Relaxed structures: Ti2AlC

Films of Ti2AlC with (11-20) faces were cut to different thicknesses. Each has the bulk's composition, and bare surfaces. Indices refer to the conventional cell of the ordered crystal (P63/mmc). The in-plane lattice was held at the bulk's, and all atoms relaxed.

The (11-20) surface of Ti2AlC (P63/mmc), 4.6 Å film, relaxed in PBE:
24
Lattice="13.739 0 0 0 5.3111 0 0 0 16.0663" pbc="T T F"
Ti 8.033 1.011 6.629
Ti 12.576 1.011 6.629
C 0 2.656 6.565
C 6.87 2.656 6.565
Ti 1.163 4.3 6.629
Ti 5.706 4.3 6.629
Al 3.435 0.705 6.662
Al 10.304 4.606 6.662
C 0 0 8.033
C 6.87 0 8.033
Ti 1.166 1.759 8.033
Ti 5.704 1.759 8.033
Al 10.304 1.912 8.033
Al 3.435 3.399 8.033
Ti 8.035 3.552 8.033
Ti 12.573 3.552 8.033
Al 3.435 0.705 9.404
Ti 8.033 1.011 9.437
Ti 12.576 1.011 9.437
Ti 1.163 4.3 9.437
Ti 5.706 4.3 9.437
Al 10.304 4.606 9.404
C 0 2.656 9.501
C 6.87 2.656 9.501

The (11-20) surface of Ti2AlC (P63/mmc), 6.1 Å film, relaxed in PBE:
32
Lattice="13.739 0 0 0 5.3111 0 0 0 17.5995" pbc="T T F"
Ti 8.008 1.023 6.572
Ti 12.6 1.023 6.572
C 0 2.656 6.569
C 6.87 2.656 6.569
Ti 1.139 4.288 6.572
Ti 5.731 4.288 6.572
Al 3.435 0.619 6.899
Al 10.304 4.692 6.899
C 0 0 7.94
C 6.87 0 7.94
Al 10.304 1.907 7.934
Al 3.435 3.404 7.934
Ti 1.157 1.776 8.072
Ti 5.713 1.776 8.072
Ti 8.026 3.535 8.072
Ti 12.582 3.535 8.072
Ti 8.026 0.879 9.527
Ti 12.582 0.879 9.527
Ti 1.157 4.432 9.527
Ti 5.713 4.432 9.527
Al 3.435 0.748 9.665
C 0 2.656 9.659
C 6.87 2.656 9.659
Al 10.304 4.563 9.665
Al 10.304 2.036 10.7
Al 3.435 3.275 10.7
C 0 0 11.031
C 6.87 0 11.031
Ti 1.139 1.633 11.027
Ti 5.731 1.633 11.027
Ti 8.008 3.678 11.027
Ti 12.6 3.678 11.027

The (11-20) surface of Ti2AlC (P63/mmc), 7.7 Å film, relaxed in PBE:
40
Lattice="13.739 0 0 0 5.3111 0 0 0 19.1327" pbc="T T F"
Ti 8.036 1.025 6.609
Ti 12.573 1.025 6.609
C 0 2.656 6.556
C 6.87 2.656 6.556
Ti 1.166 4.286 6.609
Ti 5.703 4.286 6.609
Al 3.435 0.658 6.89
Al 10.304 4.653 6.89
C 0 0 7.962
C 6.87 0 7.962
Ti 1.143 1.766 8.036
Ti 5.727 1.766 8.036
Ti 8.012 3.545 8.036
Ti 12.596 3.545 8.036
Al 10.304 1.893 8.08
Al 3.435 3.418 8.08
Al 3.435 0.894 9.566
Ti 8.032 0.878 9.566
Ti 12.577 0.878 9.566
C 0 2.656 9.566
C 6.87 2.656 9.566
Ti 1.162 4.433 9.566
Ti 5.707 4.433 9.566
Al 10.304 4.417 9.566
Ti 1.143 1.766 11.096
Ti 5.727 1.766 11.096
Al 10.304 1.893 11.053
Al 3.435 3.418 11.053
Ti 8.012 3.545 11.096
Ti 12.596 3.545 11.096
C 0 0 11.171
C 6.87 0 11.171
Al 3.435 0.658 12.243
Al 10.304 4.653 12.243
Ti 8.036 1.025 12.523
Ti 12.573 1.025 12.523
Ti 1.166 4.286 12.523
Ti 5.703 4.286 12.523
C 0 2.656 12.577
C 6.87 2.656 12.577
